Relaxed structures from a DFT study of interstitial B in HfZrO4 (Cmmm)

They can include metastable forms and reference structures, such as a clean host or a free molecule. Learned potentials proposed many of the starting structures, and made any amorphous part.

A periodic cell (BHf12O48Zr12, charge -3), relaxed in r2SCAN:
73
Lattice="6.855 -6.8707 0 -6.855 -6.8707 0 0 0 -9.7154" pbc="T T T"
Hf 3.319 -10.203 -9.695
Hf 0.101 -6.96 -9.704
O 2.187 -6.977 -9.66
O -4.707 -6.87 -9.664
O 1.282 -3.417 -9.701
O 1.244 -10.164 -9.626
O 0.024 -12.431 -8.09
Zr -0.164 -10.35 -8.088
O -3.387 -8.942 -8.09
O 3.466 -8.919 -8.086
O -0.056 -8.228 -8.087
Zr -3.354 -6.807 -8.084
Zr 3.542 -6.791 -8.088
O 0.087 -5.587 -8.089
O -3.485 -4.71 -8.091
O 3.407 -4.717 -8.086
Zr -0.019 -3.486 -8.097
O -0.016 -1.354 -8.088
O 1.244 -10.171 -6.548
Hf 3.323 -10.206 -6.483
Hf 0.103 -6.952 -6.474
O 2.186 -6.975 -6.515
Hf -6.761 -6.908 -6.452
O -4.706 -6.865 -6.511
O 4.853 -6.848 -6.452
O -1.428 -3.533 -6.457
O 1.281 -3.409 -6.476
O -1.408 -10.316 -6.416
O -1.993 -6.776 -6.444
Hf 3.351 -3.365 -6.427
O 0.416 -5.601 -5.002
O -3.914 -4.674 -5.014
O 3.408 -4.739 -4.859
O 0.083 -1.374 -4.899
O 0.041 -12.457 -4.841
Zr 0.034 -10.331 -4.831
O 3.454 -8.981 -4.843
O -3.458 -8.944 -4.837
O 0.037 -8.193 -4.82
Zr 3.495 -6.893 -4.847
Zr -3.329 -6.66 -4.83
Zr -0.155 -3.605 -4.815
O -1.357 -10.317 -3.231
O 1.338 -10.284 -3.232
O -1.96 -7.096 -3.219
O -4.719 -6.869 -3.232
O 2.191 -6.871 -3.23
O 4.841 -6.853 -3.232
Hf 0.135 -6.765 -3.232
B -1.874 -5.534 -3.215
Hf -3.344 -3.675 -3.228
O 1.279 -3.519 -3.228
Hf 3.373 -3.38 -3.23
O -1.37 -2.943 -3.244
Hf 0.074 -0.148 -3.23
Zr -0.181 -3.632 -1.667
O 0.045 -12.46 -1.622
Zr 0.031 -10.333 -1.631
O 3.462 -8.982 -1.622
O -3.463 -8.944 -1.621
O 0.044 -8.199 -1.639
Zr 3.494 -6.891 -1.612
Zr -3.336 -6.668 -1.624
O 3.413 -4.741 -1.602
O 0.071 -1.376 -1.57
O 0.416 -5.606 -1.458
O -3.923 -4.669 -1.443
O -1.407 -10.317 -0.046
Hf -6.759 -6.92 -0.014
O -1.992 -6.776 -0.018
O 4.854 -6.846 -0.008
O -1.429 -3.531 -0.001
Hf 3.347 -3.368 -0.036

A periodic cell (BHf12O48Zr12, charge -3), relaxed in r2SCAN:
73
Lattice="6.855 -6.8707 0 -6.855 -6.8707 0 0 0 -9.7154" pbc="T T T"
O -1.329 -10.338 -9.658
Hf -0.032 -6.86 -9.714
O 2.037 -6.9 -9.699
Hf 6.817 -6.862 -9.713
O -2.123 -6.783 -9.679
Hf -3.382 -3.476 -9.712
O 4.782 -6.838 -9.638
O -1.292 -3.548 -9.633
O 0.069 -12.405 -8.091
Zr 0.057 -10.294 -8.093
O -3.427 -8.957 -8.094
O 3.427 -8.995 -8.091
O -0.051 -8.194 -8.091
Zr -3.499 -6.876 -8.092
Zr 3.406 -6.882 -8.089
O 0.042 -5.552 -8.091
O -3.465 -4.779 -8.092
O 3.348 -4.732 -8.091
Zr 0.109 -3.452 -8.091
O 0.026 -1.334 -8.092
O -1.329 -10.337 -6.527
O -4.799 -6.859 -6.452
Hf -0.033 -6.86 -6.468
O 2.034 -6.901 -6.477
Hf 6.814 -6.864 -6.471
O -2.125 -6.787 -6.505
O 4.782 -6.839 -6.539
Hf -3.383 -3.478 -6.471
O -1.293 -3.546 -6.55
Hf -3.411 -10.289 -6.449
O 1.368 -10.242 -6.436
O 1.361 -3.408 -6.422
O 3.824 -8.998 -5.043
O -0.017 -12.403 -4.882
Zr -0.035 -10.267 -4.856
O -0.268 -8.209 -4.943
O -0.025 -5.543 -4.868
O 3.495 -4.694 -4.89
O -0.016 -1.312 -4.854
O -3.43 -8.944 -4.847
Zr 3.378 -6.909 -4.818
Zr -3.417 -6.778 -4.835
O -3.475 -4.696 -4.823
Zr -0.082 -3.431 -4.848
Hf -0.019 -13.692 -3.235
O 1.298 -10.422 -3.236
O -1.362 -10.309 -3.235
Hf 3.321 -9.875 -3.232
B 2.07 -7.809 -3.226
Hf 0.045 -6.893 -3.236
O -4.785 -6.845 -3.233
O -2.104 -6.842 -3.236
O 4.823 -6.773 -3.234
O 2.111 -6.243 -3.239
O -1.384 -3.403 -3.235
O 1.302 -3.424 -3.233
Hf 3.389 -3.445 -3.236
O -0.021 -12.402 -1.587
Zr -0.034 -10.264 -1.616
O -3.428 -8.943 -1.62
Zr 3.379 -6.906 -1.649
Zr -3.415 -6.778 -1.635
O -0.022 -5.547 -1.6
O -3.476 -4.693 -1.645
O 3.493 -4.693 -1.58
Zr -0.083 -3.43 -1.62
O -0.016 -1.311 -1.614
O -0.283 -8.208 -1.525
O 3.832 -8.998 -1.425
Hf -3.412 -10.288 -0.018
O 1.367 -10.236 -0.034
O -4.798 -6.859 -0.018
O 1.36 -3.41 -0.048

A periodic cell (BHf24O96Zr24, charge +3), relaxed in r2SCAN:
145
Lattice="-13.71 0 0 -6.855 -6.8707 9.7154 -6.855 6.8707 9.7154" pbc="T T T"
Zr -3.467 0.006 1.64
Zr -10.244 0.062 1.665
O -15.799 -0.032 3.236
O -11.628 0.029 3.232
O -8.949 0.021 3.227
Hf -6.851 -0.01 3.228
O -4.779 0 3.246
Hf -13.714 -0.008 3.288
O -6.855 1.332 4.845
O -3.428 2.104 4.845
O -10.294 -2.092 4.867
O -3.453 -2.127 4.867
O -13.732 -1.344 4.878
O -6.878 -1.313 4.858
Zr -17.127 0.002 4.865
Zr -10.296 0.013 4.883
O -13.714 1.309 4.87
O -10.279 2.127 4.87
Zr -13.696 3.423 4.883
Zr -6.866 3.434 4.865
Hf -17.209 -3.399 6.429
Hf -6.849 0.047 6.449
Hf -17.144 3.389 6.449
O -15.122 -3.507 6.522
O -8.238 -3.485 6.45
O -12.398 -3.445 6.458
Hf -10.346 -3.439 6.465
O -5.565 -3.364 6.473
O -15.798 -0.016 6.482
Hf -13.715 -0.015 6.499
O -11.631 0.001 6.483
O -8.93 0.007 6.476
O -4.771 -0.006 6.478
O -15.063 3.429 6.475
O -12.362 3.435 6.483
O -5.511 3.442 6.478
Hf -10.277 3.45 6.5
O -8.195 3.452 6.482
Zr -7.017 -3.294 8.009
O -13.696 -5.555 8.09
O -10.296 -4.751 8.09
Zr -13.694 -3.444 8.083
O -17.156 -2.15 8.114
O -10.254 -2.116 8.084
O -13.718 -1.339 8.101
O -6.826 -1.303 8.106
Zr -17.134 0.007 8.102
Zr -10.278 0.007 8.097
O -13.72 1.317 8.101
O -6.856 1.333 8.095
O -17.137 2.102 8.095
O -10.273 2.119 8.101
Zr -13.715 3.428 8.097
Zr -6.859 3.429 8.101
O -17.168 4.739 8.106
O -10.275 4.775 8.101
O -13.739 5.552 8.084
O -6.838 5.585 8.114
O -6.421 -5.458 8.158
O -17.571 -4.849 8.159
B -18.852 -5.153 8.886
O -18.558 -6.428 9.635
O -19.145 -3.879 9.634
O -15.812 -6.852 9.704
O -8.943 -6.828 9.704
O -15.05 -3.476 9.704
O -8.18 -3.453 9.704
O -12.361 -3.435 9.712
Hf -10.299 -3.435 9.71
Hf -20.556 0.03 9.729
O -18.478 0.014 9.717
O -15.795 -0.027 9.727
Hf -13.705 -0.006 9.713
O -11.623 -0.009 9.708
O -8.919 -0.005 9.708
O -19.225 3.422 9.717
Hf -17.147 3.406 9.729
O -15.074 3.441 9.707
O -12.37 3.445 9.708
Hf -10.288 3.442 9.714
O -8.197 3.463 9.727
Hf -17.025 -3.308 9.802
Hf -6.967 6.744 9.801
O -13.712 -5.549 11.333
O -10.28 -4.757 11.333
O -17.194 -2.086 11.347
O -10.272 -2.118 11.327
O -20.504 -1.377 11.288
O -13.702 -1.33 11.333
Zr -10.266 -0.004 11.308
Zr -17.145 0.058 11.342
O -13.709 1.325 11.328
O -10.284 2.111 11.328
Zr -20.558 3.377 11.342
Zr -13.727 3.441 11.308
O -17.199 4.813 11.288
O -10.29 4.766 11.333
O -20.508 5.521 11.347
O -13.721 5.554 11.327
O -20.629 -5.591 11.352
O -17.076 -4.715 11.352
Zr -20.605 -3.497 11.381
Zr -13.67 -3.441 11.355
O -20.553 1.296 11.355
O -17.15 2.14 11.355
O -21.899 -3.456 12.943
O -19.22 -3.464 12.947
Hf -10.287 -3.425 12.943
O -22.627 -0.026 12.935
O -15.771 0.005 12.941
Hf -13.697 0.011 12.926
O -11.614 -0.005 12.936
O -21.931 3.431 12.94
O -12.378 3.441 12.936
Hf -10.296 3.425 12.926
O -15.076 3.462 12.935
Hf -17.133 -3.427 13.004
O -15.049 -3.404 12.951
O -12.358 -3.435 12.962
Hf -20.54 -0.057 12.96
O -18.458 -0.003 12.977
O -19.245 3.44 12.978
Hf -17.163 3.493 12.96
Zr -10.284 -0.004 14.523
O -20.561 1.301 14.548
O -17.141 2.135 14.548
Zr -13.708 3.44 14.523
O -23.969 -2.122 14.574
O -17.115 -2.092 14.594
O -20.554 -1.343 14.582
O -13.686 -1.309 14.582
Zr -17.073 0.026 14.569
O -13.671 1.324 14.575
O -10.323 2.112 14.574
Zr -20.63 3.409 14.569
Hf -13.639 -0.036 16.145
O -11.573 -0.071 16.188
O -22.61 0.049 16.166
Hf -20.502 0.004 16.181
O -18.45 0.01 16.173
O -15.726 0.072 16.238
Zr -23.831 -0.141 17.725
Zr -17.154 0.009 17.799
Hf -20.549 0 19.425
O -18.486 0 19.427

A periodic cell (BHf24O96Zr24, charge +1), relaxed in r2SCAN:
145
Lattice="-13.71 0 0 -6.855 -6.8707 9.7154 -6.855 6.8707 9.7154" pbc="T T T"
O -11.546 -0.002 0.036
Zr -10.096 -0.015 1.594
Zr -3.241 0.04 1.705
Hf -13.604 0.027 3.236
O -11.541 0.01 3.199
Hf -6.756 -0.01 3.212
O -8.851 -0.03 3.252
O -4.695 0.014 3.273
O -15.689 0.02 3.357
Zr -13.685 -3.397 4.84
O -10.269 -2.118 4.833
O -13.633 -1.326 4.846
O -6.809 -1.325 4.847
Zr -10.24 -0.023 4.83
O -6.822 1.325 4.841
O -10.264 2.093 4.826
Zr -6.837 -3.435 4.858
O -17.118 -2.105 4.87
Zr -17.1 0.021 4.902
O -13.663 1.319 4.871
O -17.111 2.132 4.874
O -12.37 3.321 6.45
Hf -10.295 3.358 6.403
O -15.029 -3.465 6.464
Hf -17.121 -3.437 6.477
O -12.346 -3.423 6.463
Hf -10.263 -3.375 6.473
O -8.188 -3.432 6.476
O -5.489 -3.442 6.472
O -15.745 -0.01 6.51
Hf -13.67 -0.041 6.462
O -11.589 0.01 6.466
O -8.908 0.011 6.468
Hf -6.825 0.005 6.452
O -4.744 0.013 6.503
Hf -17.143 3.445 6.488
O -15.051 3.448 6.491
O -5.511 3.429 6.473
O -8.222 3.48 6.493
O -13.336 5.438 7.946
O -13.649 -5.591 8.034
O -10.762 4.827 8.01
O -6.832 -5.547 8.116
O -17.112 -4.765 8.09
O -10.319 -4.664 8.1
Zr -13.68 -3.448 8.091
Zr -6.829 -3.432 8.094
O -17.118 -2.118 8.092
O -10.263 -2.069 8.104
O -13.67 -1.357 8.093
O -6.829 -1.318 8.079
Zr -17.108 -0.003 8.12
Zr -10.256 0.026 8.09
O -13.69 1.251 8.105
O -6.846 1.333 8.082
O -17.113 2.114 8.105
O -10.239 2.16 8.102
Zr -13.733 3.256 8.088
Zr -6.851 3.444 8.087
O -17.15 4.759 8.102
O -6.794 5.551 8.098
O -15.671 6.815 9.643
O -19.199 -3.442 9.72
Hf -17.119 -3.445 9.7
O -15.031 -3.443 9.695
O -12.346 -3.445 9.73
O -8.185 -3.407 9.695
Hf -13.688 -0.072 9.749
O -18.465 0.003 9.728
O -15.768 -0.022 9.733
O -11.61 0.019 9.714
O -8.918 0.018 9.713
Hf -6.834 0.009 9.676
O -19.224 3.431 9.72
Hf -17.147 3.44 9.718
O -12.383 3.371 9.718
O -15.05 3.464 9.683
O -8.236 3.515 9.678
Hf -20.476 6.856 9.719
Hf -10.268 -3.37 9.759
Hf -10.318 3.428 9.755
O -8.836 6.803 9.758
O -11.508 -6.486 10.058
O -13.724 -5.566 11.314
O -20.545 -5.546 11.331
O -17.071 -4.772 11.315
Zr -13.712 -3.471 11.336
Zr -20.57 -3.445 11.326
O -17.119 -2.121 11.323
O -20.554 -1.323 11.304
Zr -10.25 0.023 11.33
O -20.573 1.331 11.309
O -13.725 1.307 11.328
O -17.113 2.101 11.33
O -10.279 2.148 11.32
Zr -20.586 3.449 11.323
Zr -13.725 3.432 11.334
O -17.094 4.743 11.347
O -10.279 4.783 11.331
O -13.603 5.544 11.286
O -10.107 -4.684 11.375
O -10.287 -2.069 11.357
O -13.699 -1.344 11.36
Zr -17.129 -0.01 11.355
O -20.521 5.551 11.354
O -19.207 -3.438 12.941
Hf -17.129 -3.439 12.917
Hf -20.548 -0.023 12.884
O -11.63 0.021 12.935
O -19.214 3.426 12.926
O -12.359 3.431 12.943
O -12.352 -3.45 12.953
O -21.889 -3.403 12.961
O -15.046 -3.442 12.955
Hf -10.265 -3.419 12.976
O -22.644 0.028 12.962
O -18.475 -0.011 12.964
O -15.795 -0.02 12.997
Hf -13.711 0.004 12.965
O -21.908 3.449 12.956
Hf -17.137 3.4 12.951
O -15.052 3.423 12.961
Hf -10.283 3.474 12.97
O -20.599 -1.312 14.541
O -20.517 1.339 14.527
Zr -20.559 -3.435 14.564
Zr -13.703 -3.434 14.566
O -23.99 -2.092 14.594
O -17.121 -2.143 14.559
O -13.692 -1.32 14.579
Zr -17.1 -0.029 14.617
Zr -10.344 0.009 14.558
O -13.701 1.323 14.578
O -23.984 2.121 14.566
O -17.171 2.091 14.616
Hf -20.691 0.091 16.046
O -18.556 -0.354 16.198
O -22.657 -0.027 16.183
O -15.788 -0.002 16.233
Hf -13.715 0.006 16.205
O -11.622 0.02 16.203
B -18.78 -1.116 17.472
Zr -23.979 -0.003 17.836
Zr -17.097 0.201 17.971
Hf -20.301 0.021 19.394

A periodic cell (BHf24O96Zr24, charge -1), relaxed in r2SCAN:
145
Lattice="-13.71 0 0 -6.855 -6.8707 9.7154 -6.855 6.8707 9.7154" pbc="T T T"
Hf -0.144 -0.027 0.107
Zr -3.475 -0.003 1.648
Zr -10.276 0.052 1.64
O -13.915 1.23 1.816
O -11.644 -0.018 3.228
O -8.97 0.038 3.204
Hf -6.87 -0.022 3.247
O -4.799 0.008 3.245
O -15.833 -0.093 3.258
Hf -13.734 -0.105 3.287
O -3.413 -2.11 4.823
O -6.857 1.321 4.829
O -10.301 2.12 4.832
Zr -6.841 3.411 4.831
Zr -6.864 -3.453 4.925
O -10.269 -2.102 4.866
O -13.686 -1.368 4.925
O -6.876 -1.327 4.852
Zr -17.147 -0.003 4.875
Zr -10.327 0.018 4.872
O -13.702 1.279 4.87
O -3.441 2.11 4.861
Hf -17.108 -3.427 6.435
O -15.029 -3.403 6.431
O -5.456 -3.428 6.434
O -8.941 0.044 6.438
O -12.35 -3.474 6.505
O -8.179 -3.514 6.514
Hf -10.245 -3.443 6.487
O -15.784 0.004 6.47
Hf -13.695 -0.011 6.5
O -11.617 0.002 6.498
Hf -6.852 0.041 6.491
O -4.77 0.006 6.489
O -15.059 3.433 6.465
O -12.365 3.42 6.466
Hf -10.287 3.425 6.457
O -8.198 3.415 6.465
O -5.51 3.426 6.476
Hf -17.138 3.455 6.466
O -6.547 -5.606 8.043
O -16.885 -4.763 7.999
O -6.935 -1.333 7.971
O -13.736 -5.578 8.09
O -10.306 -4.775 8.1
Zr -13.783 -3.452 8.107
O -17.15 -2.095 8.052
O -10.283 -2.115 8.085
O -13.708 -1.334 8.111
Zr -17.104 0.024 8.096
Zr -10.206 -0.008 8.1
O -13.703 1.314 8.108
O -6.837 1.271 8.139
O -17.114 2.133 8.079
O -10.261 2.108 8.086
Zr -13.706 3.42 8.082
Zr -6.859 3.359 8.104
O -17.14 4.787 8.108
O -10.28 4.756 8.085
O -13.717 5.536 8.096
Zr -6.697 -3.421 8.21
O -6.868 5.519 8.151
B -19.256 -5.185 9.155
O -18.561 -6.441 9.587
Hf -17.373 -3.402 9.635
O -8.985 -6.833 9.712
O -15.13 -3.432 9.713
O -12.403 -3.449 9.707
Hf -10.299 -3.433 9.707
O -8.246 -3.431 9.71
O -8.875 -0.066 9.703
O -15.76 0.015 9.707
Hf -13.665 -0.019 9.723
O -11.584 0.007 9.708
O -18.433 0.072 9.719
O -19.207 3.404 9.706
Hf -17.128 3.439 9.709
O -15.046 3.444 9.718
O -12.359 3.429 9.707
Hf -10.282 3.426 9.701
O -8.199 3.417 9.725
O -15.816 6.831 9.736
O -11.651 6.847 9.714
Hf -13.718 6.862 9.72
O -19.316 -2.492 9.818
Hf -20.445 -0.333 9.756
Zr -20.529 -3.574 11.24
O -13.739 -5.564 11.328
O -10.309 -4.777 11.324
O -17.255 -4.719 11.295
Zr -13.779 -3.438 11.301
O -17.102 -2.087 11.329
O -10.296 -2.119 11.332
O -13.709 -1.325 11.34
Zr -17.092 0.006 11.332
Zr -10.196 -0.013 11.306
O -20.514 1.232 11.292
O -13.695 1.317 11.333
O -17.099 2.138 11.342
O -10.262 2.103 11.315
Zr -20.551 3.31 11.324
O -17.193 4.806 11.301
O -10.288 4.754 11.316
O -20.524 5.485 11.331
O -13.709 5.54 11.338
Zr -13.69 3.425 11.354
O -20.755 -1.373 11.494
O -21.928 -3.491 12.939
O -19.224 -3.456 12.93
O -12.38 -3.455 12.928
Hf -17.157 -3.392 12.922
Hf -10.279 -3.447 12.937
O -11.609 -0.009 12.908
O -21.887 3.4 12.948
O -19.196 3.41 12.939
Hf -10.271 3.426 12.937
Hf -17.121 3.463 12.947
O -15.076 -3.455 12.957
Hf -20.555 -0.018 12.956
O -18.455 -0.006 12.951
O -15.76 0.008 12.962
Hf -13.677 0.013 12.955
O -22.643 0.054 12.975
O -15.048 3.447 12.953
O -12.351 3.419 12.959
Zr -20.588 -3.469 14.519
O -10.288 -2.116 14.549
Zr -10.313 -0.001 14.523
O -17.128 -2.101 14.569
O -20.542 -1.353 14.576
O -13.674 -1.345 14.558
Zr -17.101 0.016 14.559
O -20.543 1.305 14.598
O -13.677 1.286 14.594
O -17.128 2.121 14.555
O -10.275 2.105 14.553
Zr -20.508 3.4 14.586
O -22.611 -0.041 16.12
Hf -13.676 -0.105 16.198
Hf -20.53 -0.031 16.177
O -18.464 -0.009 16.174
O -15.763 0.018 16.221
O -11.583 -0.047 16.198
Zr -23.848 0.034 17.721
Zr -17.172 -0.003 17.799

A periodic cell (BHf24O96Zr24, charge -3), relaxed in r2SCAN:
145
Lattice="-13.71 0 0 -6.855 -6.8707 9.7154 -6.855 6.8707 9.7154" pbc="T T T"
O -2.073 0.009 0.046
Zr -10.317 -0.036 1.624
Zr -3.44 -0.027 1.597
O -15.793 -0.01 3.224
O -8.933 0.017 3.231
Hf -6.851 0.009 3.239
Hf -13.718 0.011 3.264
O -11.632 -0.002 3.263
O -4.768 -0.013 3.256
O -13.75 1.354 4.815
Zr -13.684 -3.428 4.866
O -17.099 -2.114 4.863
O -10.236 -2.123 4.862
O -13.704 -1.301 4.878
O -6.847 -1.324 4.857
Zr -17.113 -0.001 4.855
Zr -10.264 0.033 4.87
O -6.829 1.32 4.868
O -17.095 2.11 4.87
O -10.269 2.113 4.858
Zr -6.878 3.443 4.868
Hf -10.251 -3.507 6.479
Hf -17.114 -3.44 6.478
O -15.036 -3.437 6.476
O -12.339 -3.432 6.479
O -8.161 -3.442 6.475
O -5.482 -3.427 6.477
O -15.774 0.013 6.48
O -11.615 -0.013 6.475
O -8.913 -0.002 6.479
Hf -6.836 0.002 6.477
O -4.754 -0.016 6.477
Hf -13.684 0.122 6.479
O -12.329 3.008 6.461
O -8.172 3.407 6.477
O -5.484 3.441 6.477
Hf -17.087 3.452 6.478
O -14.994 3.504 6.48
Hf -10.34 3.722 6.478
O -13.724 -5.541 8.098
O -6.839 -5.545 8.1
O -17.124 -4.763 8.087
O -10.227 -4.776 8.11
Zr -13.688 -3.425 8.088
Zr -6.826 -3.435 8.101
O -17.099 -2.114 8.092
O -10.239 -2.12 8.093
O -13.707 -1.295 8.077
O -6.846 -1.325 8.098
Zr -17.117 -0.001 8.104
Zr -10.269 0.035 8.086
O -6.826 1.319 8.086
O -13.734 1.363 8.135
O -17.099 2.109 8.085
O -10.279 2.117 8.095
Zr -6.874 3.444 8.087
Zr -13.558 3.588 8.052
O -17.11 4.752 8.11
O -6.849 5.55 8.108
O -14.082 5.589 8.235
O -9.779 4.676 8.275
Hf -6.878 -6.861 9.726
Hf -13.752 -6.815 9.72
Hf -10.229 -3.469 9.672
O -19.179 -3.425 9.709
Hf -17.089 -3.442 9.718
O -15.009 -3.44 9.723
O -12.315 -3.439 9.681
O -8.151 -3.442 9.735
Hf -20.561 0.009 9.715
O -18.479 -0.013 9.702
O -15.794 -0.007 9.732
Hf -13.718 0.026 9.688
O -11.633 -0.002 9.695
O -8.933 0.021 9.721
Hf -10.175 3.347 9.724
O -19.161 3.449 9.695
Hf -17.067 3.415 9.722
O -14.996 3.402 9.712
O -12.28 3.521 9.7
O -18.496 6.843 9.713
O -11.662 6.796 9.713
O -15.837 -6.783 9.765
O -8.102 3.287 9.794
O -20.518 -5.54 11.343
O -17.139 -4.789 11.293
O -10.285 -4.774 11.331
Zr -13.601 -3.42 11.338
O -17.089 -2.135 11.32
O -10.249 -2.129 11.335
O -20.582 -1.317 11.32
O -13.689 -1.32 11.33
Zr -10.316 -0.033 11.332
O -20.505 1.33 11.318
O -13.669 1.335 11.329
O -17.136 2.095 11.339
Zr -20.454 3.444 11.334
Zr -13.665 3.454 11.3
O -17.102 4.739 11.337
O -10.231 4.737 11.349
O -20.541 5.547 11.338
O -13.727 5.559 11.348
O -13.654 -5.537 11.355
Zr -20.513 -3.422 11.357
Zr -17.149 -0.031 11.366
O -10.281 2.083 11.376
O -14.961 -3.575 12.877
O -21.854 -3.479 12.949
Hf -17.035 -3.528 12.947
Hf -10.218 -3.456 12.946
Hf -20.61 0.045 12.95
O -15.788 0.007 12.917
Hf -13.739 0.009 12.943
O -22.693 0.083 12.911
O -21.863 3.428 12.948
O -15.007 3.429 12.934
O -19.139 -3.358 12.971
O -12.308 -3.421 12.975
O -18.52 -0.081 12.961
O -11.645 -0.025 12.954
O -19.167 3.432 12.989
Hf -17.084 3.398 13
O -12.324 3.449 12.957
Hf -10.236 3.43 12.952
O -16.652 -2.194 14.395
O -20.921 -1.291 14.436
Zr -20.444 -3.315 14.6
O -23.964 -2.119 14.561
O -13.705 -1.32 14.563
Zr -17.197 -0.171 14.608
Zr -10.292 -0.008 14.568
O -20.57 1.324 14.574
O -13.693 1.327 14.57
O -23.983 2.109 14.582
O -17.091 2.092 14.563
Zr -13.677 3.436 14.56
B -18.599 -1.227 16.209
Hf -20.618 -0.086 16.191
O -22.702 0.004 16.189
O -15.782 0.007 16.193
Hf -13.738 0 16.193
O -11.64 -0.006 16.195
O -18.531 0.337 16.212
Zr -17.18 -0.169 17.793
Zr -23.992 -0.008 17.817

A periodic cell (BHf24O96Zr24, charge -2, atomic moments summing to 0.7 μB), relaxed in r2SCAN:
145
Lattice="-13.71 0 0 -6.855 -6.8707 9.7154 -6.855 6.8707 9.7154" pbc="T T T"
Hf -13.711 0.003 0.007
O -8.952 0.022 0.031
O -2.056 0.02 0.051
Zr -10.301 -0.016 1.62
Zr -3.445 -0.016 1.596
O -15.8 -0.008 3.231
Hf -13.723 -0.012 3.243
O -8.943 0.032 3.24
Hf -6.862 0.01 3.238
O -4.782 0 3.248
O -11.64 0.016 3.25
O -13.752 1.307 4.846
O -17.13 -2.117 4.867
O -10.277 -2.076 4.863
O -13.719 -1.333 4.862
O -6.852 -1.319 4.856
Zr -3.429 -0.005 4.852
Zr -10.291 0.079 4.869
O -6.862 1.326 4.868
O -3.436 2.104 4.863
O -10.315 2.159 4.895
Zr -13.743 3.436 4.86
Hf -17.135 -3.45 6.478
O -15.049 -3.446 6.478
O -12.36 -3.434 6.476
Hf -10.275 -3.437 6.476
O -8.181 -3.412 6.478
O -5.502 -3.433 6.477
O -15.799 -0.009 6.478
Hf -13.716 0.005 6.477
O -11.643 0.006 6.477
O -8.936 0.012 6.477
Hf -6.858 0.001 6.478
O -4.776 -0.006 6.477
O -12.406 3.306 6.477
Hf -17.177 3.437 6.477
O -15.088 3.418 6.476
O -5.544 3.428 6.478
O -8.239 3.483 6.476
Hf -10.375 3.799 6.477
O -13.741 -5.561 8.12
O -6.82 -5.54 8.109
O -17.127 -4.766 8.091
O -10.203 -4.709 8.122
Zr -13.703 -3.456 8.099
Zr -6.855 -3.433 8.101
O -17.131 -2.117 8.088
O -10.276 -2.076 8.09
O -13.717 -1.333 8.092
O -6.852 -1.319 8.099
Zr -17.138 -0.005 8.104
Zr -10.291 0.08 8.086
O -13.753 1.307 8.108
O -6.862 1.326 8.087
O -17.146 2.103 8.091
O -10.315 2.16 8.061
Zr -13.745 3.439 8.095
Zr -6.927 3.443 8.091
O -17.144 4.742 8.105
O -6.86 5.553 8.102
O -13.912 5.517 8.178
O -9.983 4.743 8.29
O -19.206 -3.434 9.708
Hf -17.122 -3.433 9.717
O -15.041 -3.432 9.72
O -12.346 -3.439 9.694
Hf -10.262 -3.418 9.69
O -8.179 -3.419 9.732
O -18.491 0 9.706
O -15.8 -0.009 9.725
Hf -13.722 -0.011 9.711
O -11.639 0.015 9.705
O -8.942 0.032 9.714
Hf -6.861 0.01 9.717
O -19.221 3.44 9.694
Hf -17.145 3.41 9.727
O -15.064 3.378 9.745
Hf -10.266 3.365 9.716
O -12.361 3.462 9.691
O -11.633 6.843 9.699
O -18.484 6.851 9.71
Hf -13.712 6.858 9.715
O -8.174 3.332 9.774
O -13.684 -5.554 11.336
O -20.534 -5.55 11.343
O -17.149 -4.781 11.29
O -10.312 -4.76 11.322
Zr -20.537 -3.437 11.341
Zr -13.666 -3.447 11.333
O -17.141 -2.126 11.322
O -10.282 -2.113 11.347
O -20.569 -1.328 11.318
O -13.693 -1.333 11.334
Zr -10.299 -0.015 11.335
O -20.537 1.316 11.336
O -13.676 1.321 11.327
O -17.169 2.109 11.348
Zr -20.52 3.424 11.337
Zr -13.683 3.434 11.329
O -10.287 4.746 11.349
O -17.137 4.757 11.322
O -20.548 5.538 11.336
Zr -17.156 -0.018 11.36
O -10.293 2.09 11.379
O -13.716 5.543 11.352
O -21.918 -3.489 12.925
O -15.029 -3.539 12.897
Hf -10.29 -3.459 12.942
O -22.66 0.015 12.925
O -15.764 0.022 12.902
Hf -13.709 0.002 12.947
O -21.897 3.44 12.948
O -15.033 3.454 12.936
Hf -17.121 -3.51 12.954
O -19.216 -3.413 12.978
O -12.366 -3.43 12.976
Hf -20.565 -0.011 12.957
O -18.485 -0.028 12.977
O -11.628 -0.018 12.96
O -19.201 3.431 12.977
O -12.351 3.437 12.963
Hf -10.267 3.438 12.953
Hf -17.117 3.451 12.979
O -16.843 -2.128 14.378
O -20.746 -1.351 14.499
O -20.607 1.312 14.549
O -17.048 2.163 14.546
Zr -13.78 -3.427 14.579
O -10.289 -2.128 14.565
O -13.715 -1.318 14.568
Zr -23.967 -0.014 14.568
Zr -17.08 -0.016 14.598
O -13.675 1.331 14.562
O -23.981 2.105 14.579
Zr -20.56 3.412 14.571
Zr -13.712 3.437 14.568
B -18.494 -0.929 16.201
O -22.675 -0.044 16.193
Hf -20.579 -0.024 16.195
Hf -13.681 0.011 16.193
O -11.612 0.001 16.193
O -15.712 0.116 16.194
O -18.499 0.548 16.172
Zr -23.967 -0.015 17.818
Zr -17.088 -0.015 17.789
